Computed properties of CaZnGeAs2 (P-6m2)

The starting structure is that of CaIn2P2 (P6_3/mmc), with P replaced by As and In replaced by equal parts of Zn and Ge in one ordered arrangement.

Method
VASP relaxed the cell in r2SCAN+rVV10, with PBE PAW potentials (Ca_sv, Zn, Ge_d, As), a 500 eV cutoff, Gaussian smearing of 0.1 eV. A copy was also relaxed with rev-vdW-DF2 (Quantum ESPRESSO).

Computing times, on virtual CPUs of a shared Intel Xeon server
Method | k-points | One run
r2SCAN+rVV10 (VASP) | 10×10×2 | not given
rev-vdW-DF2 (Quantum ESPRESSO) | 10×10×2 | 3 min on 8 CPUs
One run is the wall time to compute the 10-atom cell from scratch, at fixed geometry with those k-points, plus any analysis of its bands, orbitals and charges, which differs between methods.

A machine-learned potential finds that this structure, once disturbed, distorts and gains at least 53 meV per atom. The density of states is a broadened average over interpolated bands, and can be 20% or more from the value at the Fermi level itself.

Structure
The crystal is hexagonal (P-6m2). Its primitive cell in POSCAR format:
CaZnGeAs2
1.0
4.0311 0 0
-2.0156 3.4911 0
0 0 17.6811
Ca Zn Ge As
2 2 2 4
Direct
0 0 0.27
0 0 0.73
0.3333 0.6667 0.4068
0.3333 0.6667 0.5932
0.6667 0.3333 0.0932
0.6667 0.3333 0.9068
0.6667 0.3333 0.3801
0.3333 0.6667 0.163
0.3333 0.6667 0.837
0.6667 0.3333 0.6199

Properties
Property | Method and value
Formation energy (eV/atom) | r2SCAN+rVV10 gives −0.480, rev-vdW-DF2 gives −0.424
Volume per atom (Å³) | r2SCAN+rVV10 gives 24.88, rev-vdW-DF2 gives 24.84
Density of states at E_F (states/eV per atom) | r2SCAN+rVV10 gives 0.04, rev-vdW-DF2 gives 0.11

It has no band gap in r2SCAN+rVV10. Local-orbital LDA in the program CP2K disagrees on the volume per atom, giving 23.02 Å³.